Relaxed structures: Sc2InN3

The amount of Si in Sc2InN3 was varied, by putting it in place of one N atom (next to 1 In and 5 Sc) in cells of 24 and 12 atoms. In each cell the atoms and the lattice relaxed.

Sc2InN3 (P4/nmm), relaxed in PBEsol (VASP):
{"group": "P4/nmm", "origin": 2, "cell": {"a": 3.204, "c": 13.645}, "sites": [["In", "2c", 0.25, 0.25, 0.0864], ["N", "2c", 0.25, 0.25, 0.2583], ["N", "2c", 0.25, 0.25, 0.5819], ["N", "2c", 0.25, 0.25, 0.9133], ["Sc", "2c", 0.25, 0.25, 0.4187], ["Sc", "2c", 0.25, 0.25, 0.7448]]}

Sc2InN3 (P4/nmm), relaxed in SCAN+rVV10 (VASP):
{"group": "P4/nmm", "origin": 2, "cell": {"a": 3.21, "c": 13.671}, "sites": [["In", "2c", 0.25, 0.25, 0.0864], ["N", "2c", 0.25, 0.25, 0.2572], ["N", "2c", 0.25, 0.25, 0.5821], ["N", "2c", 0.25, 0.25, 0.9135], ["Sc", "2c", 0.25, 0.25, 0.4185], ["Sc", "2c", 0.25, 0.25, 0.7457]]}

Si substituting for N (next to 1 In and 5 Sc) in Sc2InN3 (P4/nmm), 8.33% Si, relaxed in PBEsol (VASP):
24
Lattice="-3.2376 3.2376 0 -3.2376 -3.2376 0 3.2376 0 14.3901" pbc="T T T"
In -3.238 -1.619 0.774
N -4.856 0 0.952
N -1.619 0 0.952
In -3.238 1.619 1.408
Si -3.238 -1.619 3.323
N -3.238 1.619 3.923
Sc -4.856 0 4.062
Sc -1.619 0 4.062
N -4.856 0 6.196
N -1.619 0 6.196
Sc -3.238 1.619 6.238
Sc -3.238 -1.619 6.326
N 0 -1.619 8.422
N 0 1.619 8.41
Sc -1.619 0 8.478
Sc 1.619 0 8.478
N -1.619 0 10.607
N 1.619 0 10.607
Sc 0 -1.619 10.694
Sc 0 1.619 10.734
N 0 -1.619 12.903
N 0 1.619 12.888
In -1.619 0 13.025
In 1.619 0 13.025

Si substituting for N (next to 1 In and 5 Sc) in Sc2InN3 (P4/nmm), 16.7% Si, relaxed in PBEsol (VASP):
12
Lattice="3.1575 0 0 0 3.1575 0 0 0 16.3606" pbc="T T T"
N 1.579 0 0.55
In 0 1.579 0.992
Si 0 1.579 3.685
Sc 1.579 0 5.214
N 1.579 0 7.343
Sc 0 1.579 7.623
N 0 1.579 9.683
Sc 1.579 0 9.886
N 1.579 0 11.951
Sc 0 1.579 12.211
N 0 1.579 14.33
In 1.579 0 14.696

Si substituting for N (next to 1 In and 5 Sc) in Sc2InN3 (P4/nmm), 16.7% Si, relaxed in SCAN+rVV10 (VASP):
12
Lattice="3.1714 0 0 0 3.1714 0 0 0 16.3603" pbc="T T T"
N 1.586 0 0.556
In 0 1.586 0.988
Si 0 1.586 3.672
Sc 1.586 0 5.18
N 1.586 0 7.326
Sc 0 1.586 7.611
N 0 1.586 9.684
Sc 1.586 0 9.893
N 1.586 0 11.965
Sc 0 1.586 12.226
N 0 1.586 14.351
In 1.586 0 14.711

Si substituting for N (next to 1 In and 5 Sc) in Sc2InN3 (P4/nmm), 16.7% Si, relaxed in r2SCAN (VASP):
12
Lattice="3.1784 0 0 0 3.1784 0 0 0 16.4796" pbc="T T T"
N 1.589 0 0.553
In 0 1.589 1.001
Si 0 1.589 3.71
Sc 1.589 0 5.225
N 1.589 0 7.372
Sc 0 1.589 7.675
N 0 1.589 9.745
Sc 1.589 0 9.971
N 1.589 0 12.044
Sc 0 1.589 12.321
N 0 1.589 14.444
In 1.589 0 14.817
